Relaxed structures: VNi3

One point defect at a time was put into VNi3: Ni-on-V antisite; H interstitial. The perfect cell has 36 atoms. Its lattice was held, and the atoms relaxed.

A neutral Ni-on-V antisite in VNi3 (I4/mmm), 36-atom cell, spin-polarized, relaxed in PBE:
{"group": "I4/mmm", "cell": {"a": 10.588, "c": 7.214}, "sites": [["Ni", "2a", 0, 0, 0], ["Ni", "2b", 0, 0, 0.5], ["Ni", "4d", 0, 0.5, 0.25], ["Ni", "8h", 0.1683, 0.1683, 0], ["Ni", "8j", 0, 0.3317, 0.5], ["Ni", "16k", 0.1664, 0.3336, 0.25], ["Ni", "16n", 0, 0.1653, 0.2502], ["V", "8h", 0.168, 0.168, 0.5], ["V", "8i", 0, 0.3336, 0]]}

A neutral H interstitial in VNi3 (I4/mmm), 36-atom cell, relaxed in PBE:
{"group": "I4mm", "cell": {"a": 10.588, "c": 7.214}, "sites": [["H", "2a", 0, 0, 0.6022], ["Ni", "2a", 0, 0, 0.8389], ["Ni", "4b", 0, 0.5, 0.0826], ["Ni", "8c", 0.1664, 0.1664, 0.3321], ["Ni", "8d", 0, 0.1674, 0.0822], ["Ni", "8d", 0, 0.169, 0.583], ["Ni", "8d", 0, 0.3331, 0.8329], ["Ni", "16e", 0.1665, 0.3332, 0.5829], ["V", "2a", 0, 0, 0.3231], ["V", "8c", 0.1686, 0.1686, 0.835], ["V", "8d", 0, 0.334, 0.3325]]}
